Crystal record: LaPtGe3 (P2/m)

The starting structure is a calculated one from the Alexandria database (agm002277476).

Structure relaxed by r2SCAN in our DFT code. Also run on that structure: the hybrid HISS (our DFT code). Relaxed separately: PBEsol (our DFT code) and the machine-learned potential PET-MAD-S 1.6.

Computing times, on virtual CPUs of a shared AMD EPYC server
Method | k-points | One run
r2SCAN (our DFT code) | 7×7×3 | 66 s on 1 CPU
r2SCAN (VASP) | 7×7×3 | not given
PBEsol (our DFT code) | 7×7×3 | 36 s on 1 CPU
r2SCAN (our DFT code, second run) | 7×7×3 | 42 s on 1 CPU
HSE06 (our DFT code) | 7×7×3 | 58 s on 6 CPUs
HISS (our DFT code) | 7×7×3 | 61 s on 6 CPUs
PET-MAD-S 1.6 | n/a | under 1 s on 1 CPU
One run is the wall time to compute the 10-atom cell from scratch, at fixed geometry with those k-points, plus any analysis of its bands, orbitals and charges, which differs between methods.

HISS tends to make a metal's bands too wide and its moments too large, so a GGA is often nearer to measurement. HISS is a doubly range-separated hybrid on PBE, with exact exchange only at middle range. The density of states is a broadened average over interpolated bands, and can be 20% or more from the value at the Fermi level itself.

The crystal is monoclinic (P2/m). Its primitive cell in POSCAR format:
LaPtGe3
1.0
4.3578 0 -0.0039
0 4.3017 0
-2.1198 0 11.2266
Ge La Pt
6 2 2
Direct
0.3714 0 0.8936
0.6286 0 0.1064
0.0426 0.5 0.109
0.9574 0.5 0.891
0.2773 0.5 0.5591
0.7227 0.5 0.4409
0.171 0 0.3346
0.829 0 0.6654
0.4162 0.5 0.7785
0.5838 0.5 0.2215

At 0 K, PBEsol finds it unstable, with imaginary vibration at the zone centre (down to 59i cm⁻¹).

Property | Method and value
Formation energy (eV/atom) | r2SCAN gives −0.754, PBEsol gives −0.746, PET-MAD-S 1.6 gives −0.741
Volume per atom (Å³) | r2SCAN gives 21.04, PBEsol gives 20.56, PET-MAD-S 1.6 gives 21.09
Density of states at E_F (states/eV per atom) | r2SCAN gives 0.32, PBEsol gives 0.33, HISS gives 0.24
Highest phonon at Γ (cm⁻¹) | PBEsol gives 269, PET-MAD-S 1.6 gives 253

It has no band gap in r2SCAN. It has none in HSE06 or HISS either. With 10×10×4 k-points in place of 7×7×3, r2SCAN gives a density of states at E_F of 0.29 states/eV per atom.